Ti6Nb2MoNi3 (Cmmm)

This crystal was derived from Ti2NbNi (P4/mmm) by replacing 33.3% of the Nb by Mo in an ordered pattern.

How was it computed?
The geometry is from r2SCAN (500 eV cutoff) under symmetry constraints. Values from the hybrid HSE06, PBEsol and the machine-learned potential PET-OMat-S follow a separate relaxation.

Computing times, on virtual CPUs of a shared AMD EPYC server
Method | k-points | One run
r2SCAN | 8×5×8 | 1.7 min on 1 CPU
PBEsol | 8×5×8 | 69 s on 1 CPU
r2SCAN+rVV10 | 8×5×8 | 93 s on 1 CPU
HSE06 | 8×5×8 | 79 s on 12 CPUs
HISS | 8×5×8 | 83 s on 12 CPUs
PET-OMat-S | n/a | under 1 s on 1 CPU
One run is the wall time to compute the 12-atom cell from scratch, at fixed geometry with those k-points, plus any analysis of its bands, orbitals and charges, which differs between methods.

The properties listed below are for a state with no moment on Ni. HSE06 tends to make a metal's bands too wide and its moments too large, so a GGA is often nearer to measurement. The density of states is a broadened average over interpolated bands, and can be 20% or more from the value at the Fermi level itself.

Where are the atoms?
The crystal is orthorhombic (Cmmm). Its primitive cell in POSCAR format:
Ti6Nb2MoNi3
1.0
-3.1164 -3.1164 0
0 0 -6.1922
6.2415 -3.1251 0
Ti Ni Mo Nb
6 3 1 2
Direct
0 0.7412 0
0.3368 0.7369 0.6735
0.6632 0.7369 0.3265
0 0.2588 0
0.3368 0.2631 0.6735
0.6632 0.2631 0.3265
0.5 0.5 0
0.833 0.5 0.666
0.167 0.5 0.334
0.5 0 0
0.8297 0 0.6593
0.1703 0 0.3407

What does the calculation predict?
Property | r2SCAN | HSE06 | PBEsol | PET-OMat-S
Formation energy (eV/atom) | −0.186 | −0.147 | −0.212 | −0.200
Volume per atom (Å³) | 15.06 | 15.07 | 14.68 | 15.29
Bulk modulus (GPa) | n/a | n/a | 161 | 142
Density of states within 0.4 eV of E_F (states/eV per atom) | 1.03 | 0.74 | 1.06 | n/a
Shear modulus (GPa) | n/a | n/a | 52 | 23
Debye temperature from elasticity (K) | n/a | n/a | 371 | 253

It has no band gap in r2SCAN. It has none in HSE06 or HISS either.

What is known of its stability?
At 0 K, r2SCAN finds no imaginary vibration at the zone centre. Its r2SCAN energy of mixing from Ti2NbNi and Ti2MoNi in the P4/mmm structure is +10 meV/atom.